Crystal record: TiSiO4 (P2)

The starting structure is that of SiO2 (P3_221), with half of the Si replaced by Ti in one ordered arrangement.

PBEsol: plane-wave DFT, gave the structure
HSE06: hybrid DFT, at the PBEsol geometry
SevenNet-l3i5: machine-learned potential, relaxed for itself

Computing times, on virtual CPUs of a shared Intel Xeon (Granite Rapids) server
Method | k-points | One run
PBEsol | 4×4×3 | 2 min on 1 CPU
r2SCAN+D3(BJ) | 4×4×3 | 78 s on 1 CPU
HSE06 | 2×2×2 | 3.4 min on 2 CPUs
SevenNet-l3i5 | n/a | under 1 s on 1 CPU
One run is the wall time to compute the 18-atom cell from scratch, at fixed geometry with those k-points, plus any analysis of its bands, orbitals and charges, which differs between methods.

The crystal is monoclinic (P2). Its primitive cell in extended XYZ format, in Å:
18
Lattice="-0.0147 0 -5.8173 0 5.3321 0 9.2313 0 -0.0002" pbc="T T T"
O 5.562 0.905 -4.688
O 5.778 4.215 -0.948
O 7.452 0.329 -2.903
O 8.609 3.468 -1.171
O 6.719 2.854 -3.32
O 8.073 1.546 -5.198
O 0.607 3.468 -4.647
O 1.144 1.546 -0.62
O 2.498 2.854 -2.497
O 3.654 0.905 -1.13
O 1.764 0.329 -2.914
O 3.439 4.215 -4.87
Si 6.958 1.406 -4.022
Si 0 2.519 0
Si 2.258 1.406 -1.795
Ti 7.168 4.072 -2.081
Ti 2.049 4.072 -3.737
Ti 4.616 5.216 0

Ti has 4 O at 1.80 to 1.81 Å; Si has 4 O at 1.62 to 1.63 Å.

Property | PBEsol | HSE06 | SevenNet-l3i5
Band gap (eV) | 4.03 | 5.79 | n/a
Formation energy (eV/atom) | −2.926 | n/a | −2.894
Volume per atom (Å³) | 15.91 | n/a | 16.95
Bulk modulus (GPa) | 13 | n/a | 60
Shear modulus (GPa) | 19 | n/a | 18
Highest TO phonon at Γ (cm⁻¹) | 1114 | n/a | 1104

In PBEsol the gap is nearly direct; the valence edge is mainly O p; the conduction edge is mainly Ti d.

At 0 K, PBEsol finds no imaginary vibration at the zone centre.